Relaxed structures: Ga7P2As4Sb

In Ga7P2As4Sb, every As atom was replaced by N or Bi. Each began in the structure of Ga7P2As4Sb, and the atoms and the lattice relaxed within its symmetry.

Ga7P2As4Sb (R3m), relaxed in r2SCAN+SOC (our DFT code):
{"group": "R3m", "cell": {"a": 4.011, "c": 68.84}, "sites": [["As", "3a", 0, 0, 0.1053], ["As", "3a", 0, 0, 0.5336], ["As", "3a", 0, 0, 0.8194], ["As", "3a", 0, 0, 0.9679], ["Ga", "3a", 0, 0, 0.0036], ["Ga", "3a", 0, 0, 0.1409], ["Ga", "3a", 0, 0, 0.2893], ["Ga", "3a", 0, 0, 0.4267], ["Ga", "3a", 0, 0, 0.569], ["Ga", "3a", 0, 0, 0.7152], ["Ga", "3a", 0, 0, 0.8551], ["P", "3a", 0, 0, 0.3924], ["P", "3a", 0, 0, 0.6807], ["Sb", "3a", 0, 0, 0.251]]}

Ga7P2As4Sb (R3m), relaxed in HSE12s (our DFT code):
{"group": "R3m", "cell": {"a": 4.017, "c": 68.946}, "sites": [["As", "3a", 0, 0, 0.0322], ["As", "3a", 0, 0, 0.1805], ["As", "3a", 0, 0, 0.4663], ["As", "3a", 0, 0, 0.8947], ["Ga", "3a", 0, 0, 0.1449], ["Ga", "3a", 0, 0, 0.2849], ["Ga", "3a", 0, 0, 0.4309], ["Ga", "3a", 0, 0, 0.5733], ["Ga", "3a", 0, 0, 0.7108], ["Ga", "3a", 0, 0, 0.8591], ["Ga", "3a", 0, 0, 0.9965], ["P", "3a", 0, 0, 0.3193], ["P", "3a", 0, 0, 0.6076], ["Sb", "3a", 0, 0, 0.7491]]}

Ga7P2As4Sb (R3m), relaxed in HSE06 (our DFT code):
{"group": "R3m", "cell": {"a": 4.02, "c": 69.006}, "sites": [["As", "3a", 0, 0, 0.0322], ["As", "3a", 0, 0, 0.1805], ["As", "3a", 0, 0, 0.4663], ["As", "3a", 0, 0, 0.8947], ["Ga", "3a", 0, 0, 0.1449], ["Ga", "3a", 0, 0, 0.2849], ["Ga", "3a", 0, 0, 0.4309], ["Ga", "3a", 0, 0, 0.5733], ["Ga", "3a", 0, 0, 0.7108], ["Ga", "3a", 0, 0, 0.8591], ["Ga", "3a", 0, 0, 0.9965], ["P", "3a", 0, 0, 0.3193], ["P", "3a", 0, 0, 0.6076], ["Sb", "3a", 0, 0, 0.7491]]}

Ga7P2As4Sb (R3m), relaxed in LDA (SIESTA):
{"group": "R3m", "cell": {"a": 3.993, "c": 68.486}, "sites": [["As", "3a", 0, 0, 0.1051], ["As", "3a", 0, 0, 0.5336], ["As", "3a", 0, 0, 0.8194], ["As", "3a", 0, 0, 0.968], ["Ga", "3a", 0, 0, 0.0038], ["Ga", "3a", 0, 0, 0.1408], ["Ga", "3a", 0, 0, 0.2894], ["Ga", "3a", 0, 0, 0.4266], ["Ga", "3a", 0, 0, 0.569], ["Ga", "3a", 0, 0, 0.7152], ["Ga", "3a", 0, 0, 0.855], ["P", "3a", 0, 0, 0.3922], ["P", "3a", 0, 0, 0.6807], ["Sb", "3a", 0, 0, 0.2511]]}

Ga7P2N4Sb (R3m), relaxed in HSE12s (our DFT code):
{"group": "R3m", "cell": {"a": 3.338, "c": 69.883}, "sites": [["Ga", "3a", 0, 0, 0.0037], ["Ga", "3a", 0, 0, 0.1386], ["Ga", "3a", 0, 0, 0.3002], ["Ga", "3a", 0, 0, 0.4356], ["Ga", "3a", 0, 0, 0.5448], ["Ga", "3a", 0, 0, 0.7193], ["Ga", "3a", 0, 0, 0.8414], ["N", "3a", 0, 0, 0.1104], ["N", "3a", 0, 0, 0.5159], ["N", "3a", 0, 0, 0.8133], ["N", "3a", 0, 0, 0.9765], ["P", "3a", 0, 0, 0.4018], ["P", "3a", 0, 0, 0.6865], ["Sb", "3a", 0, 0, 0.262]]}

Ga7P2N4Sb (R3m), relaxed in HSE06 (our DFT code):
{"group": "R3m", "cell": {"a": 3.349, "c": 69.802}, "sites": [["Ga", "3a", 0, 0, 0.1583], ["Ga", "3a", 0, 0, 0.2808], ["Ga", "3a", 0, 0, 0.4546], ["Ga", "3a", 0, 0, 0.5644], ["Ga", "3a", 0, 0, 0.7002], ["Ga", "3a", 0, 0, 0.8612], ["Ga", "3a", 0, 0, 0.9965], ["N", "3a", 0, 0, 0.0238], ["N", "3a", 0, 0, 0.1865], ["N", "3a", 0, 0, 0.4836], ["N", "3a", 0, 0, 0.8895], ["P", "3a", 0, 0, 0.3137], ["P", "3a", 0, 0, 0.5984], ["Sb", "3a", 0, 0, 0.7384]]}

Ga7P2Bi4Sb (R3m), relaxed in r2SCAN+SOC (our DFT code):
{"group": "R3m", "cell": {"a": 4.291, "c": 74.078}, "sites": [["Bi", "3a", 0, 0, 0.0306], ["Bi", "3a", 0, 0, 0.1806], ["Bi", "3a", 0, 0, 0.4631], ["Bi", "3a", 0, 0, 0.8982], ["Ga", "3a", 0, 0, 0.1437], ["Ga", "3a", 0, 0, 0.2864], ["Ga", "3a", 0, 0, 0.4259], ["Ga", "3a", 0, 0, 0.5791], ["Ga", "3a", 0, 0, 0.7111], ["Ga", "3a", 0, 0, 0.8614], ["Ga", "3a", 0, 0, 0.9934], ["P", "3a", 0, 0, 0.3185], ["P", "3a", 0, 0, 0.6109], ["Sb", "3a", 0, 0, 0.747]]}

Ga7P2Bi4Sb (R3m), relaxed in HSE12s (our DFT code):
{"group": "R3m", "cell": {"a": 4.288, "c": 73.742}, "sites": [["Bi", "3a", 0, 0, 0.031], ["Bi", "3a", 0, 0, 0.1806], ["Bi", "3a", 0, 0, 0.4633], ["Bi", "3a", 0, 0, 0.898], ["Ga", "3a", 0, 0, 0.1437], ["Ga", "3a", 0, 0, 0.2862], ["Ga", "3a", 0, 0, 0.4261], ["Ga", "3a", 0, 0, 0.5786], ["Ga", "3a", 0, 0, 0.7112], ["Ga", "3a", 0, 0, 0.8612], ["Ga", "3a", 0, 0, 0.9938], ["P", "3a", 0, 0, 0.3184], ["P", "3a", 0, 0, 0.6106], ["Sb", "3a", 0, 0, 0.7472]]}

Ga7P2Bi4Sb (R3m), relaxed in HSE06 (our DFT code):
{"group": "R3m", "cell": {"a": 4.292, "c": 73.809}, "sites": [["Bi", "3a", 0, 0, 0.102], ["Bi", "3a", 0, 0, 0.5367], ["Bi", "3a", 0, 0, 0.8194], ["Bi", "3a", 0, 0, 0.969], ["Ga", "3a", 0, 0, 0.0062], ["Ga", "3a", 0, 0, 0.1388], ["Ga", "3a", 0, 0, 0.2888], ["Ga", "3a", 0, 0, 0.4214], ["Ga", "3a", 0, 0, 0.5739], ["Ga", "3a", 0, 0, 0.7138], ["Ga", "3a", 0, 0, 0.8563], ["P", "3a", 0, 0, 0.3894], ["P", "3a", 0, 0, 0.6815], ["Sb", "3a", 0, 0, 0.2528]]}

Ga7P2Bi4Sb (R3m), relaxed in LDA (SIESTA):
{"group": "R3m", "cell": {"a": 4.257, "c": 73.393}, "sites": [["Bi", "3a", 0, 0, 0.0306], ["Bi", "3a", 0, 0, 0.1806], ["Bi", "3a", 0, 0, 0.463], ["Bi", "3a", 0, 0, 0.8982], ["Ga", "3a", 0, 0, 0.1437], ["Ga", "3a", 0, 0, 0.2863], ["Ga", "3a", 0, 0, 0.4259], ["Ga", "3a", 0, 0, 0.5791], ["Ga", "3a", 0, 0, 0.7111], ["Ga", "3a", 0, 0, 0.8615], ["Ga", "3a", 0, 0, 0.9934], ["P", "3a", 0, 0, 0.3186], ["P", "3a", 0, 0, 0.6111], ["Sb", "3a", 0, 0, 0.7469]]}
